Relaxed structures: In4TeS

In In4TeS, a fraction x of the Te atoms was replaced by Se. Every composition used one cell of 12 atoms with 2 of these sites, and the atoms and the lattice relaxed.

In4TeS (C2/m), relaxed in r2SCAN (VASP):
{"group": "C2/m", "cell": {"a": 12.868, "b": 4.222, "c": 12.364, "beta": 90.17}, "sites": [["In", "4i", 0.0067, 0, 0.8766], ["In", "4i", 0.0262, 0, 0.3756], ["In", "4i", 0.1624, 0.5, 0.1507], ["In", "4i", 0.1684, 0.5, 0.6158], ["S", "4i", 0.1774, 0.5, 0.3781], ["Te", "4i", 0.1735, 0.5, 0.8767]]}

In4TeS (C2/m), relaxed in PBEsol (GPAW):
{"group": "C2/m", "cell": {"a": 12.648, "b": 4.156, "c": 12.096, "beta": 90.11}, "sites": [["In", "4i", 0.0081, 0, 0.8763], ["In", "4i", 0.0259, 0, 0.3757], ["In", "4i", 0.159, 0.5, 0.1512], ["In", "4i", 0.1666, 0.5, 0.6171], ["S", "4i", 0.1782, 0.5, 0.3794], ["Te", "4i", 0.1756, 0.5, 0.879]]}

In4TeS (C2/m), relaxed in BLYP (SIESTA):
{"group": "C2/m", "cell": {"a": 14.33, "b": 4.463, "c": 13.561, "beta": 92.13}, "sites": [["In", "4i", 0.011, 0, 0.882], ["In", "4i", 0.0446, 0, 0.3625], ["In", "4i", 0.1755, 0.5, 0.6106], ["In", "4i", 0.1783, 0.5, 0.1421], ["S", "4i", 0.1743, 0.5, 0.3718], ["Te", "4i", 0.1536, 0.5, 0.8704]]}

In8TeSeS2 (Cm), relaxed in PBEsol (GPAW):
{"group": "Cm", "cell": {"a": 12.586, "b": 4.079, "c": 12.008, "beta": 90.2}, "sites": [["In", "2a", 0.005, 0, 0.8684], ["In", "2a", 0.0257, 0, 0.3719], ["In", "2a", 0.1652, 0.5, 0.6089], ["In", "2a", 0.1693, 0.5, 0.1374], ["In", "2a", 0.3345, 0, 0.3777], ["In", "2a", 0.3401, 0, 0.9028], ["In", "2a", 0.4783, 0.5, 0.1229], ["In", "2a", 0.4818, 0.5, 0.6215], ["S", "2a", 0.1799, 0.5, 0.3711], ["S", "2a", 0.3225, 0, 0.1283], ["Se", "2a", 0.3227, 0, 0.6198], ["Te", "2a", 0.175, 0.5, 0.8695]]}

In4SeS (C2/m), relaxed in PBEsol (GPAW):
{"group": "C2/m", "cell": {"a": 12.619, "b": 3.976, "c": 11.807, "beta": 90.03}, "sites": [["In", "4i", 0.0149, 0, 0.6251], ["In", "4i", 0.0228, 0, 0.1247], ["In", "4i", 0.1665, 0.5, 0.3684], ["In", "4i", 0.1687, 0.5, 0.8796], ["S", "4i", 0.1789, 0.5, 0.1239], ["Se", "4i", 0.1763, 0.5, 0.6255]]}

In4SeS (C2/m), relaxed in BLYP (SIESTA):
{"group": "C2/m", "cell": {"a": 14.143, "b": 4.301, "c": 13.291, "beta": 90.32}, "sites": [["In", "4i", 0.0229, 0, 0.8785], ["In", "4i", 0.0361, 0, 0.3704], ["In", "4i", 0.1788, 0.5, 0.6193], ["In", "4i", 0.1797, 0.5, 0.131], ["S", "4i", 0.1654, 0.5, 0.3749], ["Se", "4i", 0.1576, 0.5, 0.8736]]}
